Monoclinic BaNiAsCl from first principles

This crystal was built from BaMnAsCl (R3m; itself made from MnSe by substitution) by replacing Mn by Ni.

Quantum ESPRESSO relaxed the cell in PBEsol, with GBRV 1.5 ultrasoft PBEsol pseudopotentials, cutoffs of 60 Ry for the orbitals and 480 Ry for the density, and Gaussian smearing of 0.1 eV. A copy was also relaxed with the machine-learned potential PET-OMat-S.

Computing times, on virtual CPUs of a shared server
Method | k-points | One run
PBEsol (Quantum ESPRESSO) | 9×6×5 | 3.1 min on 16 CPUs
PET-OMat-S | n/a | under 1 s on 1 CPU
One run is the wall time to compute the 8-atom cell from scratch, at fixed geometry with those k-points, plus any analysis of its bands, orbitals and charges, which differs between methods.

The relaxed crystal lies within 0.1 Å of the higher symmetry P3m1. In a test of crystals so near a higher symmetry, about one in twenty had stopped over 1 meV per atom short of its minimum. The density of states is a broadened average over interpolated bands, and can be 20% or more from the value at the Fermi level itself. The orbitals' densities at the program's own Fermi level add up to more than the PBEsol density of states. Two such values in three are over 10% too low, and some by half. The properties listed below are for a state with no moment on Ni.

data_BaNiAsCl
_symmetry_space_group_name_H-M 'Cm'
_symmetry_Int_Tables_number 8
_cell_length_a 7.001
_cell_length_b 3.992
_cell_length_c 7.038
_cell_angle_alpha 90
_cell_angle_beta 90.32
_cell_angle_gamma 90
loop_
_atom_site_label
_atom_site_fract_x
_atom_site_fract_y
_atom_site_fract_z
Cl1 0.6255 0 0.7388
Ni1 0.6244 0 0.4064
As1 0.2918 0 0.3338
Ba1 0.9582 0 0.0209

Formation energy (eV/atom): PBEsol gives −0.908, PET-OMat-S gives −0.967
Volume per atom (Å³): PBEsol gives 24.59, PET-OMat-S gives 26.15
Bulk modulus (GPa): PET-OMat-S gives 44
Density of states within 0.4 eV of E_F (states/eV per atom): PBEsol gives 0.85

It has no band gap in PBEsol, and the states at the Fermi level are mainly Ni d and As p.

At 0 K, PET-OMat-S finds no imaginary vibration in a supercell of 16 atoms.